Relaxed structures: Y6WO12

A uniaxial stress strained Y6WO12 along [0001]. Positive strain is tensile. The atoms and the rest of the lattice relaxed, so that the only stress is the imposed one.

Y6WO12 (R-3), relaxed in HSE06 (VASP):
{"group": "R-3", "cell": {"a": 9.743, "c": 9.307}, "sites": [["O", "18f", 0.0314, 0.2234, 0.4003], ["O", "18f", 0.0363, 0.1818, 0.8877], ["W", "3a", 0, 0, 0], ["Y", "18f", 0.0413, 0.2539, 0.6437]]}

Y6WO12 (R-3), -1% uniaxial strain along [0001], relaxed in HSE06 (VASP):
{"group": "R-3", "cell": {"a": 9.769, "c": 9.214}, "sites": [["O", "18f", 0.0312, 0.2231, 0.3994], ["O", "18f", 0.0359, 0.1815, 0.8873], ["W", "3a", 0, 0, 0], ["Y", "18f", 0.0412, 0.2537, 0.644]]}

Y6WO12 (R-3), -1% uniaxial strain along [0001], relaxed in PBEsol (VASP):
{"group": "R-3", "cell": {"a": 9.732, "c": 9.184}, "sites": [["O", "18f", 0.032, 0.2228, 0.3992], ["O", "18f", 0.0373, 0.1837, 0.8867], ["W", "3a", 0, 0, 0], ["Y", "18f", 0.0418, 0.2549, 0.6435]]}

Y6WO12 (R-3), -1% uniaxial strain along [0001], relaxed in r2SCAN (VASP):
{"group": "R-3", "cell": {"a": 9.795, "c": 9.235}, "sites": [["O", "18f", 0.0314, 0.223, 0.3992], ["O", "18f", 0.0373, 0.1826, 0.8872], ["W", "3a", 0, 0, 0], ["Y", "18f", 0.0417, 0.2543, 0.6441]]}

Y6WO12 (R-3), +1% uniaxial strain along [0001], relaxed in HSE06 (VASP):
{"group": "R-3", "cell": {"a": 9.717, "c": 9.4}, "sites": [["O", "18f", 0.0316, 0.2238, 0.4012], ["O", "18f", 0.0367, 0.1822, 0.8882], ["W", "3a", 0, 0, 0], ["Y", "18f", 0.0414, 0.2542, 0.6433]]}

Y6WO12 (R-3), +1% uniaxial strain along [0001], relaxed in PBEsol (VASP):
{"group": "R-3", "cell": {"a": 9.681, "c": 9.369}, "sites": [["O", "18f", 0.0324, 0.2236, 0.4012], ["O", "18f", 0.0381, 0.1844, 0.8875], ["W", "3a", 0, 0, 0], ["Y", "18f", 0.042, 0.2553, 0.6429]]}

Y6WO12 (R-3), +1% uniaxial strain along [0001], relaxed in r2SCAN (VASP):
{"group": "R-3", "cell": {"a": 9.744, "c": 9.422}, "sites": [["O", "18f", 0.0318, 0.2236, 0.401], ["O", "18f", 0.0379, 0.1833, 0.888], ["W", "3a", 0, 0, 0], ["Y", "18f", 0.0419, 0.2546, 0.6436]]}

Y6WO12 (R-3), +2% uniaxial strain along [0001], relaxed in HSE06 (VASP):
{"group": "R-3", "cell": {"a": 9.693, "c": 9.493}, "sites": [["O", "18f", 0.0319, 0.2241, 0.4019], ["O", "18f", 0.0372, 0.1827, 0.8888], ["W", "3a", 0, 0, 0], ["Y", "18f", 0.0416, 0.2546, 0.6429]]}

Y6WO12 (R-3), +2% uniaxial strain along [0001], relaxed in PBEsol (VASP):
{"group": "R-3", "cell": {"a": 9.656, "c": 9.462}, "sites": [["O", "18f", 0.0327, 0.224, 0.402], ["O", "18f", 0.0385, 0.1848, 0.888], ["W", "3a", 0, 0, 0], ["Y", "18f", 0.0422, 0.2556, 0.6425]]}

Y6WO12 (R-3), +2% uniaxial strain along [0001], relaxed in r2SCAN (VASP):
{"group": "R-3", "cell": {"a": 9.719, "c": 9.515}, "sites": [["O", "18f", 0.0321, 0.2239, 0.4017], ["O", "18f", 0.0383, 0.1836, 0.8885], ["W", "3a", 0, 0, 0], ["Y", "18f", 0.042, 0.2549, 0.6432]]}

Y6WO12 (R-3), +2% uniaxial strain along [0001], other dimensions held, relaxed in HSE06 (VASP):
{"group": "R-3", "cell": {"a": 9.743, "c": 9.493}, "sites": [["O", "18f", 0.0314, 0.224, 0.4016], ["O", "18f", 0.0357, 0.1816, 0.8887], ["W", "3a", 0, 0, 0], ["Y", "18f", 0.0411, 0.2542, 0.6429]]}

Y6WO12 (R-3), +2% uniaxial strain along [0001], other dimensions held, relaxed in PBEsol (VASP):
{"group": "R-3", "cell": {"a": 9.706, "c": 9.462}, "sites": [["O", "18f", 0.0323, 0.2239, 0.4017], ["O", "18f", 0.0371, 0.1838, 0.888], ["W", "3a", 0, 0, 0], ["Y", "18f", 0.0417, 0.2551, 0.6425]]}

Y6WO12 (R-3), +2% uniaxial strain along [0001], other dimensions held, relaxed in r2SCAN (VASP):
{"group": "R-3", "cell": {"a": 9.769, "c": 9.515}, "sites": [["O", "18f", 0.0316, 0.2239, 0.4014], ["O", "18f", 0.0369, 0.1827, 0.8885], ["W", "3a", 0, 0, 0], ["Y", "18f", 0.0416, 0.2545, 0.6433]]}
